SrGdSi4N7 (P63mc)

The starting structure is that of SrYSi4N7 (P63mc), with Y replaced by Gd.

VASP relaxed the atoms and the lattice in PBE+U, with PBE PAW potentials (N, Si, Sr_sv, Gd), a 520 eV cutoff, Gaussian smearing of 0.05 eV, U = 6 eV on Gd f and 4×4×2 k-points along the computed cell's own vectors. The spins are collinear and spin–orbit coupling is left out, so no moment has an orbital part. An atom's moment is the part within a sphere round it, so the atoms' moments needn't add up to the cell's. In a test, a search of spin orders like the one below ended with antiparallel spins for three in four known antiferromagnets, and with parallel ones for seven in eight ferromagnets.

Computing times, on virtual CPUs of a shared Intel Xeon server
Method | k-points | Work | Runs | Total CPU time
PBE+U (VASP) | 4×4×2 | 1 cell of 26 atoms, relaxed | 3 | 2.8 h
A total includes any relaxation, mostly from another method's geometry, and further runs for band edges, spin states, other properties or references, whose cells and meshes can differ.

The PBE+U formation energy is against the pure elements, each relaxed by the same method. It includes the fitted corrections of Wang et al. (2021) that the Materials Project uses: −0.361 eV for each N. In a test on known compounds, such values lay typically 0.05 eV per atom from measured enthalpies, and over 0.18 in one case of ten. It doesn't show whether the crystal is stable against other compounds.

The crystal is hexagonal, P63mc (No. 186), with a = 6.090 Å, c = 9.944 Å. These and the sites are of the conventional cell, and the computed one has 26 atoms.

Element | Site | Position | Spin moment in PBE+U (μB)
N | 2a | 0, 0, 0.3376 | 0.00
N | 6c | 0.3037, 0.1519, 0.0882 | −0.01
N | 6c | 0.5124, 0.0247, 0.3102 | −0.01
Si | 6c | 0.3481, 0.1741, 0.2596 | 0.00
Si | 2a | 0, 0, 0.0281 | 0.00
Sr | 2b | 1/3, 2/3, 0.0827 | 0.00
Gd | 2b | 1/3, 2/3, 0.4505 | 6.84

Property | Method and value
Net spin moment of the 26-atom cell | PBE+U gives 14.00 μB
Formation energy | PBE+U gives −1.418 eV/atom
Volume | PBE+U gives 12.29 Å³ per atom

In PBE+U the state given has parallel spins, and a gap at the computed k-points. Its spins started with sizes of 7 μB on Gd. The crystal was first relaxed from a start with parallel spins, and one other pattern of signs was then tried at that geometry. The first state is the one given. The other had antiparallel spins that cancel, and lay within 1 meV per atom of Gd of it, above or below. So small a difference leaves the true order open. The relaxation kept the symmetry of the atoms and their starting spins. Any distortions of under 0.02 Å were then averaged out.